Magnetic moments of KMnInF6 (Imma)

The starting structure is that of KNiAlF6 (Imma), with Ni replaced by Mn, and Al replaced by In.

VASP relaxed the atoms and the lattice in PBE+U, with PBE PAW potentials (F, K_sv, Mn_pv, In_d), a 520 eV cutoff, Gaussian smearing of 0.05 eV, U = 3.9 eV on Mn d and 4×4×4 k-points along the computed cell's own vectors. r2SCAN was run once at that geometry, with no U, from the same starting spins. The spins are collinear and spin–orbit coupling is left out, so no moment has an orbital part. An atom's moment is the part within a sphere round it, so the atoms' moments needn't add up to the cell's. In a test, such moments on V to Ni lay typically 0.2 to 0.4 μB from measured ordered moments. In a test, a search of spin orders like the one below ended with antiparallel spins for three in four known antiferromagnets, and with parallel ones for seven in eight ferromagnets.

Computing times, on virtual CPUs of a shared server
Method | k-points | Work | Runs | Total CPU time
PBE+U (VASP) | 4×4×4 | 1 cell of 18 atoms, relaxed | 6 | 3.1 h
r2SCAN (VASP) | 4×4×4 | 1 cell of 18 atoms, fixed geometry | 1 | 92 min
A total includes any relaxation, mostly from another method's geometry, and further runs for band edges, spin states, other properties or references, whose cells and meshes can differ.

A machine-learned potential finds that the relaxed structure, once disturbed, distorts and gains about 24 meV per atom or more. The PBE+U formation energy is against the pure elements, each relaxed by the same method but with no U on Mn. It includes the fitted corrections of Wang et al. (2021) that the Materials Project uses: −0.462 eV for each F and −1.668 eV for each Mn. In a test on known compounds, such values lay typically 0.05 eV per atom from measured enthalpies, and over 0.18 in one case of ten. It doesn't show whether the crystal is stable against other compounds.

The crystal is orthorhombic (Imma). Its 18-atom cell in extended XYZ format, in Å:
18
Lattice="-3.9857 3.8105 5.6337 3.9857 -3.8105 5.6337 3.9857 3.8105 -5.6337" pbc="T T T"
F 3.986 1.905 3.596
F 3.986 1.905 -0.789
F 1.531 -0.351 7.128
F 2.455 0.351 1.494
F 5.516 0.351 1.494
F 2.455 3.46 1.494
F 0 1.905 2.038
F 0 1.905 6.423
F 2.455 4.161 -1.494
F 1.531 3.46 4.139
F -1.531 3.46 4.139
F 1.531 0.351 4.139
K 3.986 -1.905 3.412
K 0 5.716 2.221
Mn 3.986 0 0
Mn 0 0 5.634
In 1.993 1.905 2.817
In -1.993 1.905 2.817

Spin moments in μB, in the same order of atoms:
PBE+U: 0.00 0.00 −0.02 0.02 0.02 −0.02 0.00 0.00 −0.02 0.02 0.02 −0.02 0.00 0.00 4.67 −4.67 0.00 0.00
r2SCAN: 0.00 0.00 −0.02 0.02 0.02 −0.02 0.00 0.00 −0.02 0.02 0.02 −0.02 0.00 0.00 4.61 −4.61 0.00 0.00

Property | Method and value
Net spin moment of the 18-atom cell | PBE+U gives 0.00 μB, r2SCAN gives 0.00 μB
Formation energy | PBE+U gives −2.935 eV/atom
Volume | PBE+U gives 19.01 Å³ per atom

In PBE+U the state given has antiparallel spins that cancel, and a gap at the computed k-points. Its spins started with sizes of 5 μB on Mn. The crystal was first relaxed from a start with parallel spins, and one other pattern of signs was then tried at that geometry. That lay 7 meV per atom of Mn below the first state, so it was relaxed in its turn and is the one given. The first had parallel spins, with a net moment of 10.00 μB for this cell. So small a difference leaves the true order open. The relaxation kept the symmetry of the atoms and their starting spins. Any distortions of under 0.02 Å were then averaged out.